Relaxed structures: SiO2

The amount of N in SiO2 was varied, by putting it in place of one O atom in cells of 27 and 9 atoms. In each cell the atoms and the lattice relaxed.

N substituting for O in SiO2 (P3221), 5.56% N, spin-polarized, relaxed in PBEsol (Quantum ESPRESSO):
27
Lattice="4.9331 0.0306 5.4472 -2.4581 4.3363 5.4638 -2.478 -4.3096 5.4335" pbc="T T T"
Si 2.315 0.013 3.615
O 1.355 1.152 4.262
O 3.224 -0.625 4.797
O -1.683 -0.577 4.857
Si -1.149 -1.98 5.472
O 0.304 -1.717 6.139
O -2.155 2.54 6.076
O -2.165 -2.554 6.601
O 0.314 1.789 6.623
Si 1.326 -2.25 7.281
Si -1.152 2.061 7.259
O 0.798 -3.647 7.913
O 3.291 0.633 7.926
O -1.669 0.675 7.922
O -1.078 3.214 8.399
N -3.708 -1.111 8.461
O 1.418 -1.136 8.459
Si 2.331 0.04 9.1
Si -2.635 0.065 9.08
O 1.362 1.186 9.717
O -3.49 1.276 9.734
O -1.719 -0.642 10.226
Si -1.179 -2.033 10.865
Si 1.311 2.319 10.883
O 0.303 -1.793 11.486
O 0.317 1.813 12.07
Si 1.293 -2.275 12.689
